Relaxed structures: CsCdCl3

One point defect at a time was put into CsCdCl3: Cl vacancy; Cs vacancy; H interstitial. The perfect cell has 35 atoms. Its lattice was held, and the atoms relaxed.

CsCdCl3 (Pm-3m), relaxed in r2SCAN+rVV10:
{"group": "Pm-3m", "cell": {"a": 5.218}, "sites": [["Cd", "1b", 0.5, 0.5, 0.5], ["Cl", "3c", 0, 0.5, 0.5], ["Cs", "1a", 0, 0, 0]]}

A neutral Cl vacancy in CsCdCl3 (Pm-3m), 35-atom cell, relaxed in r2SCAN:
34
Lattice="5.2578 -5.2578 -5.2578 -5.2578 0 -10.5157 0 10.5157 -5.2578" pbc="T T T"
Cl 0.063 2.609 -18.506
Cs -0.009 0.098 -15.887
Cl -2.595 2.628 -15.787
Cl -2.393 7.9 -15.834
Cs 0.009 5.16 -15.66
Cd -2.591 7.897 -13.157
Cl -2.493 -0.058 -13.142
Cl 2.376 -0.06 -13.145
Cd -2.666 2.618 -13.132
Cd 2.543 2.608 -13.142
Cl -2.629 5.258 -13.145
Cl 2.622 5.255 -13.139
Cl -0.063 2.648 -13.041
Cl 2.405 -2.629 -10.571
Cl -2.865 2.615 -10.455
Cl 2.629 2.629 -10.516
Cs -0.009 5.27 -10.536
Cl -2.663 7.888 -10.502
Cs -0.014 0.112 -10.396
Cd 2.629 -2.629 -7.887
Cl 2.635 0.003 -7.893
Cl -2.764 0.058 -7.889
Cd -2.482 2.639 -7.879
Cd 2.715 2.65 -7.889
Cl 0.072 2.744 -7.873
Cl 2.881 5.318 -7.887
Cl -0.072 7.771 -7.901
Cd 2.482 7.877 -7.895
Cl 0.014 -2.578 -7.767
Cs 0.014 10.404 -5.378
Cs 0 0 -5.258
Cl 2.852 -2.629 -5.202
Cs 0.009 5.246 -5.237
Cl -0.014 2.578 -2.749

A neutral Cl vacancy in CsCdCl3 (Pm-3m), 35-atom cell, relaxed in PBEsol:
34
Lattice="5.2029 -5.2029 -5.2029 -5.2029 0 -10.4059 0 10.4059 -5.2029" pbc="T T T"
Cl 0.07 2.574 -18.335
Cs -0.012 0.106 -15.734
Cl -2.331 7.823 -15.673
Cl -2.561 2.6 -15.622
Cs 0.012 5.096 -15.483
Cl -2.463 -0.06 -13.006
Cl 2.304 -0.065 -13.01
Cd -2.644 2.588 -12.988
Cd 2.512 2.574 -13.006
Cl -2.601 5.203 -13.007
Cl 2.6 5.198 -13.002
Cd -2.559 7.818 -13.026
Cl -0.07 2.629 -12.882
Cl 2.345 -2.601 -10.464
Cl 2.601 2.601 -10.406
Cs -0.009 5.218 -10.438
Cl -2.642 7.805 -10.392
Cs -0.014 0.123 -10.278
Cl -2.872 2.583 -10.341
Cd 2.601 -2.601 -7.804
Cl 2.603 0.005 -7.81
Cl -2.74 0.06 -7.806
Cd -2.456 2.615 -7.795
Cd 2.691 2.629 -7.806
Cl 0.073 2.746 -7.792
Cl 2.898 5.268 -7.801
Cl -0.073 7.66 -7.817
Cd 2.456 7.791 -7.813
Cl 0.017 -2.546 -7.658
Cs 0.014 10.283 -5.331
Cs 0 0 -5.203
Cs 0.009 5.188 -5.171
Cl 2.858 -2.602 -5.145
Cl -0.017 2.546 -2.748

A neutral Cl vacancy in CsCdCl3 (Pm-3m), 35-atom cell, relaxed in r2SCAN+rVV10:
34
Lattice="5.2176 -5.2176 -5.2176 -5.2176 0 -10.4352 0 10.4352 -5.2176" pbc="T T T"
Cl 0.055 2.58 -18.37
Cs -0.009 0.102 -15.768
Cl -2.578 2.608 -15.664
Cl -2.356 7.838 -15.707
Cs 0.009 5.115 -15.538
Cd -2.575 7.836 -13.058
Cl -2.457 -0.05 -13.044
Cl 2.352 -0.05 -13.042
Cd -2.643 2.599 -13.03
Cd 2.54 2.589 -13.043
Cl -2.609 5.218 -13.044
Cl 2.612 5.211 -13.039
Cl -0.055 2.637 -12.935
Cl 2.362 -2.606 -10.481
Cl -2.861 2.597 -10.381
Cl 2.609 2.609 -10.435
Cs -0.006 5.227 -10.446
Cl -2.639 7.827 -10.424
Cs -0.023 0.12 -10.309
Cd 2.609 -2.609 -7.826
Cl 2.606 0.006 -7.831
Cl -2.761 0.05 -7.826
Cd -2.506 2.618 -7.816
Cd 2.678 2.629 -7.828
Cl 0.047 2.723 -7.807
Cl 2.865 5.267 -7.828
Cl -0.048 7.713 -7.846
Cd 2.506 7.817 -7.836
Cl 0.014 -2.563 -7.69
Cs 0.023 10.315 -5.343
Cl 2.855 -2.612 -5.172
Cs 0 0 -5.218
Cs 0.006 5.208 -5.206
Cl -0.014 2.563 -2.745

A neutral Cs vacancy in CsCdCl3 (Pm-3m), 35-atom cell, spin-polarized, relaxed in r2SCAN:
{"group": "R-3", "cell": {"a": 19.673, "c": 9.107}, "sites": [["Cd", "3b", 0, 0, 0.5], ["Cd", "18f", 0.0471, 0.811, 0.1659], ["Cl", "9e", 0, 0.5, 0], ["Cl", "18f", 0.0241, 0.903, 0.3393], ["Cl", "18f", 0.0242, 0.4039, 0.3295], ["Cl", "18f", 0.0738, 0.2204, 0.9989], ["Cs", "18f", 0.0467, 0.811, 0.6706]]}

A neutral Cs vacancy in CsCdCl3 (Pm-3m), 35-atom cell, spin-polarized, relaxed in PBEsol:
{"group": "R-3", "cell": {"a": 19.468, "c": 9.012}, "sites": [["Cd", "3b", 0, 0, 0.5], ["Cd", "18f", 0.0471, 0.811, 0.1659], ["Cl", "9e", 0, 0.5, 0], ["Cl", "18f", 0.0241, 0.9025, 0.3406], ["Cl", "18f", 0.0243, 0.4037, 0.3287], ["Cl", "18f", 0.0744, 0.2218, 0.9987], ["Cs", "18f", 0.0465, 0.811, 0.6709]]}

A neutral Cs vacancy in CsCdCl3 (Pm-3m), 35-atom cell, spin-polarized, relaxed in r2SCAN+rVV10:
{"group": "R-3", "cell": {"a": 19.522, "c": 9.037}, "sites": [["Cd", "3b", 0, 0, 0.5], ["Cd", "18f", 0.0471, 0.811, 0.166], ["Cl", "9e", 0, 0.5, 0], ["Cl", "18f", 0.0241, 0.9031, 0.3389], ["Cl", "18f", 0.0243, 0.4038, 0.3292], ["Cl", "18f", 0.0739, 0.2205, 0.9988], ["Cs", "18f", 0.0467, 0.8109, 0.6704]]}

A neutral H interstitial in CsCdCl3 (Pm-3m), 35-atom cell, relaxed in r2SCAN:
36
Lattice="5.2578 -5.2578 -5.2578 -5.2578 0 -10.5157 0 10.5157 -5.2578" pbc="T T T"
Cl 0.057 2.627 -18.432
Cd -2.632 7.876 -18.315
Cs 0.034 0.056 -15.824
Cs -0.057 5.064 -15.708
Cl -2.566 7.917 -15.732
Cd -2.648 2.613 -13.271
Cl -2.577 -0.024 -13.155
Cd 2.633 2.621 -13.162
Cl -2.615 5.238 -13.175
Cl 2.64 5.273 -13.194
Cl -0.001 2.606 -13.124
Cd -2.579 7.887 -13.124
Cl 0.15 -2.637 -12.79
H 1.257 -2.643 -11.386
Cl -2.814 2.619 -10.659
Cl 2.418 -2.637 -10.584
Cs -0.061 0.174 -10.484
Cl 2.641 2.639 -10.547
Cs 0.047 5.278 -10.54
Cl -2.604 7.869 -10.516
Cd -2.458 2.636 -8.175
Cl 2.646 -0.037 -7.969
Cl 0.053 -2.639 -7.855
Cl -2.581 0.049 -7.862
Cd 2.71 2.617 -7.944
Cl 0.063 2.665 -7.859
Cl -2.613 5.214 -7.886
Cl 2.716 5.266 -7.874
Cl 0.014 7.865 -7.917
Cd 2.647 -2.639 -7.699
Cs 0.079 -0.086 -5.273
Cl 2.663 2.56 -5.334
Cs 0.077 5.328 -5.291
Cs 0.024 10.433 -5.298
Cl 2.874 -2.64 -5.143
Cl -0.051 2.607 -2.893

A neutral H interstitial in CsCdCl3 (Pm-3m), 35-atom cell, relaxed in PBEsol:
36
Lattice="5.2029 -5.2029 -5.2029 -5.2029 0 -10.4059 0 10.4059 -5.2029" pbc="T T T"
Cl 0.073 2.608 -18.25
Cd -2.638 7.792 -18.139
Cs 0.039 0.071 -15.671
Cl -2.522 7.831 -15.573
Cs -0.05 4.998 -15.523
Cd -2.624 2.585 -13.113
Cl 2.614 5.214 -13.053
Cl -2.541 -0.029 -13.012
Cl -0.01 2.577 -12.956
Cd 2.59 2.591 -13.022
Cl -2.582 5.183 -13.029
Cd -2.539 7.808 -12.988
Cl 0.133 -2.615 -12.667
H 1.12 -2.616 -11.367
Cl 2.335 -2.605 -10.479
Cl -2.815 2.582 -10.523
Cs -0.051 0.179 -10.352
Cl 2.618 2.612 -10.434
Cs 0.051 5.226 -10.43
Cl -2.592 7.788 -10.402
Cd -2.396 2.609 -8.056
Cl 2.629 -0.032 -7.887
Cd 2.705 2.591 -7.855
Cl -2.546 0.051 -7.777
Cl 0.093 2.65 -7.759
Cl -2.598 5.158 -7.804
Cl 2.706 5.214 -7.791
Cl -0.001 7.773 -7.85
Cl 0.056 -2.608 -7.731
Cd 2.629 -2.611 -7.654
Cl 2.661 2.53 -5.269
Cs 0.027 10.304 -5.258
Cs 0.082 -0.079 -5.216
Cs 0.083 5.272 -5.23
Cl 2.89 -2.61 -5.1
Cl -0.04 2.578 -2.89

A neutral H interstitial in CsCdCl3 (Pm-3m), 35-atom cell, relaxed in r2SCAN+rVV10:
36
Lattice="5.2176 -5.2176 -5.2176 -5.2176 0 -10.4352 0 10.4352 -5.2176" pbc="T T T"
Cl 0.056 2.606 -18.293
Cd -2.603 7.815 -18.178
Cs 0.031 0.054 -15.701
Cs -0.055 5.028 -15.589
Cl -2.546 7.86 -15.611
Cd -2.627 2.594 -13.169
Cl -2.555 -0.022 -13.056
Cd 2.614 2.599 -13.061
Cl -2.595 5.2 -13.072
Cl 2.623 5.229 -13.102
Cl -0.003 2.589 -13.015
Cd -2.56 7.828 -13.022
Cl 0.139 -2.617 -12.696
H 1.25 -2.621 -11.281
Cl -2.808 2.599 -10.577
Cl 2.417 -2.615 -10.494
Cl 2.619 2.624 -10.467
Cs 0.045 5.235 -10.457
Cs -0.065 0.172 -10.397
Cl -2.584 7.8 -10.434
Cd -2.445 2.615 -8.107
Cl 2.624 -0.034 -7.916
Cd 2.688 2.597 -7.885
Cl 0.019 7.803 -7.864
Cl 0.051 -2.62 -7.809
Cl -2.571 0.046 -7.785
Cl 0.062 2.646 -7.787
Cl -2.602 5.177 -7.811
Cl 2.697 5.223 -7.816
Cd 2.628 -2.62 -7.65
Cl 2.646 2.538 -5.295
Cs 0.077 5.29 -5.254
Cs 0.024 10.353 -5.259
Cs 0.082 -0.089 -5.237
Cl 2.859 -2.622 -5.11
Cl -0.047 2.589 -2.886
